Relaxed structures: HfSnS4

In a sheet of HfSnS4, a fraction x of the S atoms was replaced by Se. Every composition used one cell of 12 atoms with 8 of these sites, and the atoms and the in-plane lattice relaxed.

A sheet of HfSnSeS3, relaxed in PBE (VASP):
12
Lattice="3.6924 6.522 0 -7.3847 0 0 0 0 15.9851" pbc="T T F"
Se 1.846 5.465 6.354
S -3.703 2.241 6.554
S 0.011 2.241 6.554
S -1.846 5.432 6.554
Sn -3.692 0 7.993
Sn 0 0 7.993
Hf -1.846 3.261 7.993
Hf 1.846 3.261 7.993
S -1.846 1.09 9.431
S -3.703 4.281 9.431
S 0.011 4.281 9.431
Se -5.539 1.057 9.631

A sheet of HfSnSe2S2, relaxed in PBE (VASP):
12
Lattice="3.7273 6.5835 0 -7.435 -0.0111 0 0 0 16.0252" pbc="T T F"
Se -3.723 2.228 6.378
Se 1.881 5.482 6.384
S 0.018 2.277 6.593
S -1.852 5.449 6.588
Sn -3.718 -0.006 8.013
Sn 0 0 8.013
Hf -1.854 3.286 8.013
Hf 1.864 3.292 8.013
S -1.856 1.124 9.437
S -3.725 4.295 9.432
Se -5.589 1.09 9.641
Se 0.015 4.345 9.647

A sheet of HfSnSe3S, relaxed in PBE (VASP):
12
Lattice="3.7495 6.6767 0 -7.499 0 0 0 0 16.0653" pbc="T T F"
Se -3.75 2.27 6.424
Se -1.881 5.55 6.428
Se 1.881 5.55 6.428
S 0 2.315 6.639
Sn -3.75 0 8.033
Sn 0 0 8.033
Hf -1.875 3.338 8.033
Hf 1.875 3.338 8.033
S -3.75 4.362 9.426
Se -5.63 1.126 9.637
Se -1.869 1.126 9.637
Se 0 4.407 9.641
